Tetragonal InMnGe from first principles

This crystal was modelled from MgMnGe (P4/nmm) by replacing Mg by In.

Method
We optimised the atoms and lattice with plane-wave PBEsol in our DFT code, keeping the symmetry. For comparison we relaxed it with the machine-learned potential PET-OMat-S and r2SCAN (our DFT code).

Computing times, on virtual CPUs of a shared Intel Xeon (Granite Rapids) server
Method | k-points | One run
PBEsol (our DFT code) | 9×9×6 | 3.5 min on 1 CPU
r2SCAN (our DFT code) | 9×9×6 | 2.8 min on 1 CPU
PET-OMat-S | n/a | under 1 s on 1 CPU
One run is the wall time to compute the 6-atom cell from scratch, at fixed geometry with those k-points, plus any analysis of its bands, orbitals and charges, which differs between methods.

The formation energy's elemental references include antiferromagnetic fcc Mn. The density of states is a broadened average over interpolated bands, and can be 20% or more from the value at the Fermi level itself. Bulk InMnGe was computed with parallel spins. At its relaxed geometry under PBEsol, the lower of two antiparallel starts ends about 40 meV per magnetic atom higher, and no other order was tried.

Structure
The crystal is tetragonal (P4/nmm). Its primitive cell in JSON:
{"lattice_angstrom": [[4.0475, 0.0, 0.0], [0.0, 4.0475, 0.0], [0.0, 0.0, 6.1704]], "species": ["In", "In", "Mn", "Mn", "Ge", "Ge"], "fractional": [[0.0, 0.5, 0.181], [0.5, 0.0, 0.819], [0.0, 0.0, 0.5], [0.5, 0.5, 0.5], [0.5, 0.0, 0.2553], [0.0, 0.5, 0.7447]]}

Properties
Property | Method and value
Formation energy (eV/atom) | PBEsol gives 0.008, PET-OMat-S gives −0.004
Spin moment per atom (μB) | PBEsol gives 0.74, r2SCAN gives 1.22
Volume per atom (Å³) | PBEsol gives 16.85, PET-OMat-S gives 17.81
Bulk modulus (GPa) | PBEsol gives 92, PET-OMat-S gives 58
Density of states at E_F (states/eV per atom) | PBEsol gives 0.59, r2SCAN gives 0.39

It has no band gap in PBEsol, and the states at the Fermi level are mainly Mn d. LDA in the program GPAW disagrees on the density of states at E_F, giving 0.83 states/eV per atom.

Stability
At 0 K, PBEsol finds no imaginary vibration at the zone centre.